Crystal record: Co3Ga2Ge2 (R-3m)

This crystal was modelled from Co3Ga2Al2 (R-3m) by replacing Al by Ge.

How was it computed?
r2SCAN: meta-GGA DFT (VASP), gave the structure
PBEsol: plane-wave DFT (VASP), relaxed for itself
PET-OMat-S: machine-learned potential, relaxed for itself

Computing times, on virtual CPUs of a shared Intel Xeon server
Method | k-points | One run
r2SCAN (VASP) | 11×11×11 | not given
r2SCAN (GPAW) | 11×11×11 | 6.2 min on 8 CPUs
PBEsol (VASP) | 11×11×11 | not given
PET-OMat-S | n/a | under 1 s on 1 CPU
One run is the wall time to compute the 7-atom cell from scratch, at fixed geometry with those k-points, plus any analysis of its bands, orbitals and charges, which differs between methods.

The properties listed below are for a state with no moment on Co. The density of states is a broadened average over interpolated bands, and can be 20% or more from the value at the Fermi level itself.

Where are the atoms?
Trigonal, R-3m (No. 166, hexagonal axes), with a = 3.979 Å, c = 19.486 Å
Ge 6c (0, 0, 0.3834)
Co 3a (0, 0, 0), 6c (0, 0, 0.2584)
Ga 6c (0, 0, 0.1323)

What does the calculation predict?
Method | Formation energy (eV/atom) | Volume per atom (Å³) | Bulk modulus (GPa) | Density of states at E_F (states/eV per atom)
r2SCAN | −0.139 | 12.72 | n/a | 0.24
PBEsol | −0.309 | 12.68 | n/a | 0.30
PET-OMat-S | −0.241 | 13.17 | 152 | n/a

It has no band gap in r2SCAN, and the states at the Fermi level are mainly Co d.

What is known of its stability?
At 0 K, PET-OMat-S finds no imaginary vibration in a supercell of 56 atoms.